Relaxed structures: Cd3STe2

In Cd3STe2, a fraction x of the S atoms was replaced by Se. Every composition used one cell of 12 atoms with 2 of these sites, and the atoms and the lattice relaxed.

Cd3STe2 (Cm), relaxed in LDA (SIESTA):
{"group": "Cm", "cell": {"a": 19.089, "b": 4.405, "c": 8.842, "beta": 103.39}, "sites": [["Cd", "2a", 0.0046, 0, 0.9867], ["Cd", "2a", 0.0097, 0, 0.5249], ["Cd", "2a", 0.1593, 0.5, 0.8503], ["Cd", "2a", 0.1751, 0.5, 0.3141], ["Cd", "2a", 0.3218, 0, 0.159], ["Cd", "2a", 0.331, 0, 0.6656], ["S", "2a", 0.0869, 0, 0.8015], ["S", "2a", 0.2495, 0.5, 0.1144], ["Te", "2a", 0.0865, 0, 0.2893], ["Te", "2a", 0.2423, 0.5, 0.628], ["Te", "2a", 0.4159, 0, 0.9607], ["Te", "2a", 0.4174, 0, 0.4555]]}

Cd6SeSTe4 (Cm), relaxed in r2SCAN (VASP):
{"group": "Cm", "cell": {"a": 19.577, "b": 4.513, "c": 9.039, "beta": 103.35}, "sites": [["Cd", "2a", 0.1692, 0.5, 0.3325], ["Cd", "2a", 0.1723, 0.5, 0.8385], ["Cd", "2a", 0.3278, 0, 0.6782], ["Cd", "2a", 0.3433, 0, 0.1594], ["Cd", "2a", 0.4921, 0.5, 0.4777], ["Cd", "2a", 0.4943, 0.5, 0.0135], ["S", "2a", 0.4145, 0.5, 0.2029], ["Se", "2a", 0.2511, 0, 0.8852], ["Te", "2a", 0.0817, 0.5, 0.0414], ["Te", "2a", 0.0823, 0.5, 0.5402], ["Te", "2a", 0.2563, 0, 0.3705], ["Te", "2a", 0.4149, 0.5, 0.71]]}

Cd6SeSTe4 (Cm), relaxed in PBE (VASP):
{"group": "Cm", "cell": {"a": 19.773, "b": 4.555, "c": 9.121, "beta": 103.33}, "sites": [["Cd", "2a", 0.169, 0.5, 0.3321], ["Cd", "2a", 0.1721, 0.5, 0.8384], ["Cd", "2a", 0.3284, 0, 0.6783], ["Cd", "2a", 0.3428, 0, 0.1603], ["Cd", "2a", 0.4925, 0.5, 0.4775], ["Cd", "2a", 0.4942, 0.5, 0.0134], ["S", "2a", 0.4146, 0.5, 0.203], ["Se", "2a", 0.2513, 0, 0.8847], ["Te", "2a", 0.0816, 0.5, 0.0413], ["Te", "2a", 0.0824, 0.5, 0.5399], ["Te", "2a", 0.256, 0, 0.3712], ["Te", "2a", 0.4151, 0.5, 0.7097]]}

Cd6SeSTe4 (Cm), relaxed in LDA (SIESTA):
{"group": "Cm", "cell": {"a": 19.245, "b": 4.438, "c": 8.896, "beta": 103.35}, "sites": [["Cd", "2a", 0.1692, 0.5, 0.3327], ["Cd", "2a", 0.172, 0.5, 0.8383], ["Cd", "2a", 0.3282, 0, 0.6784], ["Cd", "2a", 0.3437, 0, 0.1596], ["Cd", "2a", 0.4919, 0.5, 0.4761], ["Cd", "2a", 0.4941, 0.5, 0.0146], ["S", "2a", 0.4141, 0.5, 0.2026], ["Se", "2a", 0.251, 0, 0.8855], ["Te", "2a", 0.0816, 0.5, 0.0415], ["Te", "2a", 0.0822, 0.5, 0.5402], ["Te", "2a", 0.2566, 0, 0.3706], ["Te", "2a", 0.4155, 0.5, 0.71]]}

Cd3SeTe2 (Cm), relaxed in r2SCAN (VASP):
{"group": "Cm", "cell": {"a": 19.733, "b": 4.544, "c": 9.091, "beta": 103.31}, "sites": [["Cd", "2a", 0.0026, 0, 0.9926], ["Cd", "2a", 0.0055, 0, 0.5127], ["Cd", "2a", 0.1618, 0.5, 0.843], ["Cd", "2a", 0.1719, 0.5, 0.3228], ["Cd", "2a", 0.3267, 0, 0.1623], ["Cd", "2a", 0.3319, 0, 0.6666], ["Se", "2a", 0.085, 0, 0.7967], ["Se", "2a", 0.2496, 0.5, 0.1188], ["Te", "2a", 0.0858, 0, 0.2898], ["Te", "2a", 0.2459, 0.5, 0.6279], ["Te", "2a", 0.4164, 0, 0.9597], ["Te", "2a", 0.4169, 0, 0.4571]]}

Cd3SeTe2 (Cm), relaxed in PBE (VASP):
{"group": "Cm", "cell": {"a": 19.928, "b": 4.588, "c": 9.178, "beta": 103.3}, "sites": [["Cd", "2a", 0.168, 0.5, 0.3332], ["Cd", "2a", 0.173, 0.5, 0.8375], ["Cd", "2a", 0.3285, 0, 0.6772], ["Cd", "2a", 0.3378, 0, 0.1575], ["Cd", "2a", 0.4948, 0.5, 0.4875], ["Cd", "2a", 0.4974, 0.5, 0.0073], ["Se", "2a", 0.2505, 0, 0.8807], ["Se", "2a", 0.415, 0.5, 0.2035], ["Te", "2a", 0.0831, 0.5, 0.5426], ["Te", "2a", 0.0836, 0.5, 0.0404], ["Te", "2a", 0.2539, 0, 0.3727], ["Te", "2a", 0.4144, 0.5, 0.71]]}

Cd3SeTe2 (Cm), relaxed in LDA (SIESTA):
{"group": "Cm", "cell": {"a": 19.408, "b": 4.472, "c": 8.949, "beta": 103.32}, "sites": [["Cd", "2a", 0.0024, 0, 0.9927], ["Cd", "2a", 0.0054, 0, 0.5129], ["Cd", "2a", 0.162, 0.5, 0.843], ["Cd", "2a", 0.1717, 0.5, 0.3228], ["Cd", "2a", 0.3269, 0, 0.1625], ["Cd", "2a", 0.332, 0, 0.6662], ["Se", "2a", 0.0851, 0, 0.7969], ["Se", "2a", 0.2498, 0.5, 0.1189], ["Te", "2a", 0.0856, 0, 0.2899], ["Te", "2a", 0.2458, 0.5, 0.6277], ["Te", "2a", 0.4163, 0, 0.9595], ["Te", "2a", 0.417, 0, 0.4569]]}
